Relaxed structures: FePt2Cu

A uniaxial stress strained FePt2Cu along [010]. Positive strain is tensile. The atoms and the rest of the lattice relaxed, so that the only stress is the imposed one.

FePt2Cu (Pmmm), spin-polarized, relaxed in PBEsol (GPAW):
{"group": "Pmmm", "cell": {"a": 3.574, "b": 3.873, "c": 3.896}, "sites": [["Cu", "1g", 0, 0.5, 0.5], ["Fe", "1a", 0, 0, 0], ["Pt", "1d", 0.5, 0, 0.5], ["Pt", "1f", 0.5, 0.5, 0]]}

FePt2Cu (Pmmm), -2% uniaxial strain along [010], spin-polarized, relaxed in PBEsol (GPAW):
{"group": "Pmmm", "cell": {"a": 3.609, "b": 3.796, "c": 3.921}, "sites": [["Cu", "1g", 0, 0.5, 0.5], ["Fe", "1a", 0, 0, 0], ["Pt", "1d", 0.5, 0, 0.5], ["Pt", "1f", 0.5, 0.5, 0]]}

FePt2Cu (Pmmm), -1% uniaxial strain along [010], spin-polarized, relaxed in PBEsol (GPAW):
{"group": "Pmmm", "cell": {"a": 3.592, "b": 3.834, "c": 3.908}, "sites": [["Cu", "1g", 0, 0.5, 0.5], ["Fe", "1a", 0, 0, 0], ["Pt", "1d", 0.5, 0, 0.5], ["Pt", "1f", 0.5, 0.5, 0]]}

FePt2Cu (Pmmm), +1% uniaxial strain along [010], spin-polarized, relaxed in PBEsol (GPAW):
{"group": "Pmmm", "cell": {"a": 3.557, "b": 3.885, "c": 3.912}, "sites": [["Cu", "1g", 0, 0.5, 0.5], ["Fe", "1a", 0, 0, 0], ["Pt", "1d", 0.5, 0, 0.5], ["Pt", "1f", 0.5, 0.5, 0]]}

FePt2Cu (Pmmm), +2% uniaxial strain along [010], spin-polarized, relaxed in PBEsol (GPAW):
{"group": "Pmmm", "cell": {"a": 3.539, "b": 3.877, "c": 3.951}, "sites": [["Cu", "1g", 0, 0.5, 0.5], ["Fe", "1a", 0, 0, 0], ["Pt", "1d", 0.5, 0, 0.5], ["Pt", "1f", 0.5, 0.5, 0]]}

FePt2Cu (Pmmm), +2% uniaxial strain along [010], other dimensions held, spin-polarized, relaxed in PBEsol (GPAW):
{"group": "Pmmm", "cell": {"a": 3.575, "b": 3.896, "c": 3.951}, "sites": [["Cu", "1g", 0, 0.5, 0.5], ["Fe", "1a", 0, 0, 0], ["Pt", "1d", 0.5, 0, 0.5], ["Pt", "1f", 0.5, 0.5, 0]]}
